Relaxed structures: Pt2NiCuAl6

Films of Pt2NiCuAl6 with (010) faces were cut to different thicknesses. Each has the bulk's composition, and bare surfaces. Indices refer to the conventional cell of the ordered crystal (Cm). The in-plane lattice was held at the bulk's, and all atoms relaxed.

Pt2NiCuAl6 (Cm), relaxed in r2SCAN+rVV10:
{"group": "Cm", "cell": {"a": 12.334, "b": 4.146, "c": 7.21, "beta": 125.51}, "sites": [["Al", "2a", 0.1751, 0, 0.5092], ["Al", "2a", 0.1848, 0.5, 0.02], ["Al", "2a", 0.3232, 0, 0.9942], ["Al", "2a", 0.3275, 0.5, 0.4877], ["Al", "2a", 0.4875, 0, 0.481], ["Al", "2a", 0.4929, 0.5, 0.9997], ["Cu", "2a", 0.0779, 0, 0.7413], ["Ni", "2a", 0.4246, 0.5, 0.2611], ["Pt", "2a", 0.0808, 0.5, 0.252], ["Pt", "2a", 0.4257, 0, 0.7538]]}

The (010) surface of Pt2NiCuAl6 (Cm), 4.1 Å film, relaxed in r2SCAN:
20
Lattice="10.0582 0.0123 0 -0.0425 7.2264 0 0 0 15.0738" pbc="T T F"
Al 1.813 1.166 6.533
Pt 9.271 1.232 6.539
Al 4.971 3.563 6.47
Al 9.995 3.64 6.479
Pt 0.778 6.011 6.515
Cu 5.744 6.067 6.475
Ni 4.274 1.158 6.593
Al 6.759 1.167 6.577
Al 3.254 6.129 6.583
Al 8.248 6.066 6.643
Al 3.241 2.446 8.431
Al 8.305 2.522 8.49
Al 1.709 4.774 8.496
Pt 4.221 4.839 8.535
Al 6.821 4.786 8.541
Ni 9.282 4.777 8.48
Al 4.987 0.021 8.594
Cu 0.736 2.448 8.599
Pt 5.828 2.404 8.558
Al 9.979 7.182 8.604

The (010) surface of Pt2NiCuAl6 (Cm), 4.1 Å film, relaxed in PBEsol:
20
Lattice="10.0484 0.0128 0 -0.042 7.2162 0 0 0 15.0738" pbc="T T F"
Al 4.955 3.559 6.449
Al 1.816 1.174 6.521
Pt 9.273 1.224 6.544
Al 9.996 3.632 6.461
Pt 0.77 6.01 6.526
Cu 5.731 6.064 6.478
Ni 4.275 1.152 6.605
Al 6.757 1.166 6.57
Al 3.249 6.118 6.578
Al 8.234 6.052 6.627
Al 3.231 2.437 8.447
Pt 5.815 2.409 8.548
Al 8.294 2.516 8.496
Al 1.712 4.768 8.504
Pt 4.227 4.826 8.53
Ni 9.278 4.766 8.469
Al 4.993 0.018 8.613
Cu 0.728 2.449 8.595
Al 6.82 4.789 8.553
Al 9.958 7.174 8.625

The (010) surface of Pt2NiCuAl6 (Cm), 4.1 Å film, relaxed in r2SCAN+rVV10:
20
Lattice="10.0401 0.0124 0 -0.0423 7.2103 0 0 0 15.0738" pbc="T T F"
Al 1.813 1.168 6.527
Pt 9.257 1.227 6.542
Al 4.959 3.555 6.461
Al 9.978 3.632 6.473
Pt 0.774 6 6.519
Cu 5.731 6.055 6.48
Ni 4.269 1.154 6.597
Al 6.748 1.167 6.573
Al 8.231 6.049 6.637
Al 3.248 6.113 6.579
Al 3.232 2.437 8.437
Al 8.289 2.514 8.495
Al 1.707 4.766 8.501
Pt 4.216 4.826 8.532
Al 6.812 4.779 8.546
Ni 9.268 4.765 8.476
Al 4.979 0.021 8.601
Cu 0.732 2.443 8.594
Pt 5.816 2.401 8.554
Al 9.958 7.167 8.613

The (010) surface of Pt2NiCuAl6 (Cm), 6.2 Å film, relaxed in r2SCAN:
30
Lattice="10.0582 0.0123 0 -0.0425 7.2264 0 0 0 17.1476" pbc="T T F"
Al 4.877 3.538 6.425
Al 1.839 1.149 6.496
Al 6.778 1.164 6.544
Al 9.959 3.666 6.493
Al 3.252 6.131 6.538
Ni 4.295 1.169 6.626
Pt 9.303 1.271 6.591
Pt 0.769 5.989 6.582
Cu 5.739 6.046 6.564
Al 8.251 6.103 6.6
Al 4.955 0.024 8.574
Al 3.246 2.315 8.574
Pt 5.858 2.449 8.574
Cu 0.79 2.467 8.574
Al 8.319 2.493 8.574
Al 1.724 4.792 8.574
Pt 4.215 4.779 8.574
Al 6.841 4.846 8.574
Ni 9.255 4.777 8.574
Al 9.998 7.203 8.574
Ni 4.295 1.169 10.522
Al 8.251 6.103 10.547
Al 6.778 1.164 10.604
Pt 9.303 1.271 10.556
Pt 0.769 5.989 10.566
Cu 5.739 6.046 10.584
Al 3.252 6.131 10.61
Al 1.839 1.149 10.652
Al 4.877 3.538 10.723
Al 9.959 3.666 10.655

The (010) surface of Pt2NiCuAl6 (Cm), 6.2 Å film, relaxed in PBEsol:
30
Lattice="10.0484 0.0128 0 -0.042 7.2162 0 0 0 17.1476" pbc="T T F"
Al 4.872 3.537 6.414
Al 1.838 1.156 6.49
Al 6.773 1.166 6.543
Al 9.953 3.66 6.482
Al 3.247 6.119 6.537
Ni 4.293 1.168 6.63
Pt 9.298 1.265 6.591
Pt 0.764 5.984 6.58
Cu 5.732 6.035 6.561
Al 8.24 6.09 6.597
Al 4.957 0.02 8.574
Al 3.235 2.31 8.574
Pt 5.842 2.448 8.574
Cu 0.778 2.465 8.574
Al 8.308 2.487 8.574
Al 1.725 4.786 8.574
Pt 4.219 4.773 8.574
Al 6.837 4.841 8.574
Ni 9.254 4.77 8.574
Al 9.995 7.195 8.574
Ni 4.293 1.168 10.518
Al 6.773 1.166 10.604
Pt 9.298 1.265 10.557
Pt 0.764 5.984 10.568
Cu 5.732 6.035 10.586
Al 3.247 6.119 10.61
Al 8.24 6.09 10.551
Al 1.838 1.156 10.658
Al 4.872 3.537 10.734
Al 9.953 3.66 10.666

The (010) surface of Pt2NiCuAl6 (Cm), 6.2 Å film, relaxed in r2SCAN+rVV10:
30
Lattice="10.0401 0.0124 0 -0.0423 7.2103 0 0 0 17.1476" pbc="T T F"
Al 4.87 3.531 6.423
Al 1.837 1.152 6.49
Al 6.766 1.165 6.538
Al 9.942 3.657 6.488
Al 3.246 6.115 6.533
Ni 4.289 1.166 6.627
Pt 9.288 1.266 6.593
Pt 0.766 5.978 6.584
Cu 5.727 6.032 6.566
Al 8.234 6.086 6.596
Al 4.947 0.024 8.574
Al 3.238 2.309 8.574
Pt 5.845 2.443 8.574
Cu 0.784 2.462 8.574
Al 8.303 2.486 8.574
Al 1.722 4.783 8.574
Pt 4.209 4.769 8.574
Al 6.83 4.836 8.574
Ni 9.241 4.766 8.574
Al 9.979 7.187 8.574
Ni 4.289 1.166 10.52
Al 6.766 1.165 10.61
Pt 9.288 1.266 10.555
Pt 0.766 5.978 10.564
Cu 5.727 6.032 10.582
Al 3.246 6.115 10.615
Al 8.234 6.086 10.551
Al 1.837 1.152 10.657
Al 4.87 3.531 10.725
Al 9.942 3.657 10.659

The (010) surface of Pt2NiCuAl6 (Cm), 8.3 Å film, relaxed in r2SCAN:
40
Lattice="10.0582 0.0123 0 -0.0425 7.2264 0 0 0 19.2214" pbc="T T F"
Al 4.873 3.537 6.445
Al 1.844 1.147 6.487
Al 6.763 1.183 6.52
Al 9.984 3.654 6.493
Pt 0.759 5.99 6.55
Al 3.261 6.117 6.497
Ni 4.295 1.171 6.622
Pt 9.311 1.263 6.567
Cu 5.728 6.061 6.56
Al 8.245 6.108 6.563
Al 8.313 2.468 8.526
Al 1.738 4.814 8.527
Al 6.857 4.811 8.515
Al 4.89 0.049 8.594
Cu 0.78 2.447 8.636
Al 3.242 2.362 8.558
Pt 5.851 2.404 8.629
Pt 4.238 4.833 8.618
Ni 9.27 4.789 8.605
Al 9.973 7.191 8.553
Ni 4.262 1.169 10.617
Pt 9.288 1.226 10.603
Al 9.898 3.669 10.627
Pt 0.801 6.011 10.593
Cu 5.788 6.066 10.586
Al 1.849 1.191 10.706
Al 6.788 1.207 10.694
Al 4.965 3.571 10.668
Al 8.25 5.982 10.663
Al 3.262 6.075 10.695
Ni 9.303 4.791 12.599
Al 4.977 0.035 12.728
Cu 0.721 2.442 12.662
Pt 5.809 2.383 12.672
Al 3.237 2.489 12.659
Al 8.311 2.51 12.725
Al 1.713 4.79 12.702
Al 6.852 4.767 12.735
Pt 4.261 4.87 12.654
Al 9.881 7.157 12.776

The (010) surface of Pt2NiCuAl6 (Cm), 8.3 Å film, relaxed in PBEsol:
40
Lattice="10.0484 0.0128 0 -0.042 7.2162 0 0 0 19.2214" pbc="T T F"
Al 4.865 3.537 6.437
Al 1.843 1.158 6.487
Al 6.759 1.182 6.522
Al 9.978 3.649 6.483
Al 3.255 6.108 6.501
Ni 4.292 1.169 6.629
Pt 9.304 1.257 6.567
Pt 0.755 5.986 6.55
Cu 5.721 6.051 6.564
Al 8.234 6.093 6.562
Al 8.303 2.465 8.529
Al 1.737 4.804 8.531
Al 6.851 4.809 8.52
Al 4.896 0.045 8.599
Cu 0.772 2.441 8.632
Al 3.234 2.357 8.563
Pt 5.839 2.403 8.625
Pt 4.238 4.823 8.618
Ni 9.268 4.783 8.603
Al 9.967 7.183 8.556
Ni 4.264 1.169 10.619
Pt 9.283 1.221 10.604
Al 9.899 3.66 10.622
Pt 0.794 6.005 10.597
Cu 5.775 6.055 10.59
Al 1.848 1.195 10.701
Al 6.782 1.203 10.69
Al 4.964 3.569 10.666
Al 8.237 5.972 10.658
Al 3.258 6.067 10.693
Ni 9.296 4.784 12.592
Al 4.975 0.034 12.738
Cu 0.718 2.437 12.657
Pt 5.8 2.384 12.671
Al 3.231 2.478 12.659
Al 8.3 2.506 12.721
Al 1.714 4.784 12.7
Al 6.847 4.772 12.734
Pt 4.259 4.859 12.654
Al 9.868 7.151 12.785

The (010) surface of Pt2NiCuAl6 (Cm), 8.3 Å film, relaxed in r2SCAN+rVV10:
40
Lattice="10.0401 0.0124 0 -0.0423 7.2103 0 0 0 19.2214" pbc="T T F"
Al 4.866 3.531 6.442
Al 1.843 1.15 6.485
Al 6.753 1.183 6.519
Al 9.967 3.646 6.491
Al 3.254 6.101 6.497
Ni 4.289 1.169 6.627
Pt 9.295 1.259 6.571
Pt 0.756 5.978 6.554
Cu 5.717 6.047 6.566
Al 8.228 6.09 6.562
Al 8.297 2.462 8.529
Al 1.735 4.803 8.531
Al 6.845 4.803 8.52
Al 4.884 0.048 8.596
Cu 0.776 2.441 8.635
Al 3.235 2.356 8.56
Pt 5.839 2.4 8.629
Pt 4.231 4.821 8.619
Ni 9.256 4.778 8.605
Al 9.954 7.175 8.555
Ni 4.257 1.166 10.616
Pt 9.272 1.222 10.603
Al 9.883 3.659 10.625
Pt 0.798 5.999 10.593
Cu 5.775 6.053 10.586
Al 1.846 1.191 10.701
Al 6.776 1.204 10.691
Al 4.955 3.564 10.666
Al 8.234 5.967 10.661
Al 3.256 6.061 10.692
Ni 9.288 4.78 12.595
Al 4.968 0.034 12.73
Cu 0.718 2.436 12.656
Pt 5.797 2.379 12.667
Al 3.229 2.478 12.66
Al 8.295 2.502 12.724
Al 1.711 4.782 12.702
Al 6.842 4.762 12.736
Pt 4.254 4.858 12.65
Al 9.865 7.143 12.779
